Crystal record: Sn3SSe2Te3 (P3m1)

This crystal was built from Pt3SSe2Te3 (P3m1; itself made from PtSe2 by substitution) by replacing Pt by Sn.

VASP relaxed the cell in r2SCAN+rVV10, with PBE PAW potentials (S, Se, Sn_d, Te), a 500 eV cutoff, Gaussian smearing of 0.1 eV. That geometry also served for the hybrid HSEsol (VASP) and LAK (VASP). A copy was also relaxed with rev-vdW-DF2 (VASP).

Computing times, on virtual CPUs of a shared Intel Xeon server
Method | k-points | One run
r2SCAN+rVV10 (VASP) | 9×9×2 | 6.1 min on 2 CPUs
rev-vdW-DF2 (VASP) | 9×9×2 | 2.8 min on 8 CPUs
LAK (VASP) | 9×9×2 | 17 min on 1 CPU
HSEsol (VASP) | 8×8×2 | 13 min on 16 CPUs
HSE06 (VASP) | 8×8×2 | 11 min on 16 CPUs
One run is the wall time to compute the 9-atom cell from scratch, at fixed geometry with those k-points, plus any analysis of its bands, orbitals and charges, which differs between methods. HSEsol (VASP) takes its exact exchange from every second k-point along each axis. HSE06 (VASP) takes its exact exchange from every second k-point along each axis.

The cell's proportions changed by 23% as it relaxed. The formation energy's elemental references include the S8 molecule. HSEsol tends to make a metal's bands too wide and its moments too large, so a GGA is often nearer to measurement. HSEsol is HSE06's screened hybrid on PBEsol in place of PBE. The density of states is a broadened average over interpolated bands, and can be 20% or more from the value at the Fermi level itself.

Property | r2SCAN+rVV10 | HSEsol | rev-vdW-DF2 | LAK
Formation energy (eV/atom) | −0.255 | n/a | −0.199 | n/a
Volume per atom (Å³) | 28.83 | n/a | 28.27 | n/a
Density of states at E_F (states/eV per atom) | 0.20 | 0.10 | 0.43 | 0.12

It has no band gap in r2SCAN+rVV10. It has none in HSEsol either.

The crystal is trigonal (P3m1). Its primitive cell in POSCAR format:
Sn3SSe2Te3
1.0
3.9486 0 0
-1.9743 3.4196 0
0 0 19.217
S Se Te Sn
1 2 3 3
Direct
0 0 0.5784
0.6667 0.3333 0.4335
0 0 0.9083
0 0 0.2586
0.6667 0.3333 0.0832
0.6667 0.3333 0.7444
0.3333 0.6667 0.9893
0.3333 0.6667 0.3532
0.3333 0.6667 0.6511